Relaxed structures: Mo4Rh8Co3Ni

In Mo4Rh8Co3Ni, every Ni atom was replaced by Ru or Ir. Each began in the structure of Mo4Rh8Co3Ni, and the atoms and the lattice relaxed within its symmetry.

Mo4Rh8Co3Ru (Cm), spin-polarized, relaxed in PBEsol:
{"group": "Cm", "cell": {"a": 10.683, "b": 8.5, "c": 5.372, "beta": 120.03}, "sites": [["Co", "2a", 0.2496, 0.5, 0.0014], ["Co", "2a", 0.2499, 0.5, 0.4973], ["Co", "2a", 0.2512, 0, 0.5], ["Mo", "2a", 0.0025, 0.5, 0.001], ["Mo", "2a", 0.4996, 0.5, 0.0029], ["Mo", "4b", 0.3297, 0.2508, 0.3326], ["Rh", "2a", 0.0019, 0.5, 0.5046], ["Rh", "2a", 0.4983, 0.5, 0.4973], ["Rh", "4b", 0.0861, 0.2515, 0.8352], ["Rh", "4b", 0.0874, 0.251, 0.3371], ["Rh", "4b", 0.3315, 0.2534, 0.8287], ["Ru", "2a", 0.2505, 0, 0.0013]]}

Mo4Rh8Co3Ru (Cm), spin-polarized, relaxed in HSE06:
{"group": "Cm", "cell": {"a": 10.743, "b": 8.621, "c": 5.375, "beta": 119.59}, "sites": [["Co", "2a", 0.2453, 0.5, 0.0009], ["Co", "2a", 0.246, 0, 0.4993], ["Co", "2a", 0.2489, 0.5, 0.5066], ["Mo", "2a", 0.001, 0, 0.0014], ["Mo", "2a", 0.4997, 0, 0.0003], ["Mo", "4b", 0.3342, 0.2473, 0.3334], ["Rh", "2a", 0.494, 0, 0.4985], ["Rh", "2a", 0.4963, 0.5, 0.4965], ["Rh", "4b", 0.0884, 0.2511, 0.8388], ["Rh", "4b", 0.0889, 0.2521, 0.332], ["Rh", "4b", 0.3366, 0.2493, 0.831], ["Ru", "2a", 0.2455, 0, 0.9991]]}

Mo4Rh8Co3Ir (Cm), spin-polarized, relaxed in PBEsol:
{"group": "Cm", "cell": {"a": 10.706, "b": 8.516, "c": 5.374, "beta": 120.08}, "sites": [["Co", "2a", 0.2497, 0.5, 0.0025], ["Co", "2a", 0.2501, 0.5, 0.4979], ["Co", "2a", 0.2508, 0, 0.499], ["Ir", "2a", 0.2504, 0, 0.0004], ["Mo", "2a", 0.0037, 0.5, 0.0016], ["Mo", "2a", 0.4982, 0.5, 0.0023], ["Mo", "4b", 0.33, 0.2527, 0.334], ["Rh", "2a", 0.0021, 0.5, 0.5051], ["Rh", "2a", 0.4981, 0.5, 0.4968], ["Rh", "4b", 0.0858, 0.2519, 0.8346], ["Rh", "4b", 0.0873, 0.2513, 0.3366], ["Rh", "4b", 0.3318, 0.2538, 0.8285]]}

Mo4Rh8Co3Ir (Cm), spin-polarized, relaxed in HSE06 (doubtful):
{"group": "Cm", "cell": {"a": 10.764, "b": 8.639, "c": 5.373, "beta": 119.61}, "sites": [["Co", "2a", 0.245, 0, 0.4988], ["Co", "2a", 0.2458, 0.5, 0.0014], ["Co", "2a", 0.2481, 0.5, 0.5071], ["Ir", "2a", 0.2457, 0, 0.9975], ["Mo", "2a", 0.0009, 0.5, 0.0005], ["Mo", "2a", 0.4996, 0.5, 0.9979], ["Mo", "4b", 0.3345, 0.2501, 0.3362], ["Rh", "2a", 0.4924, 0, 0.4971], ["Rh", "2a", 0.4953, 0.5, 0.4969], ["Rh", "4b", 0.089, 0.2523, 0.3319], ["Rh", "4b", 0.0893, 0.2529, 0.8393], ["Rh", "4b", 0.3373, 0.2493, 0.8304]]}
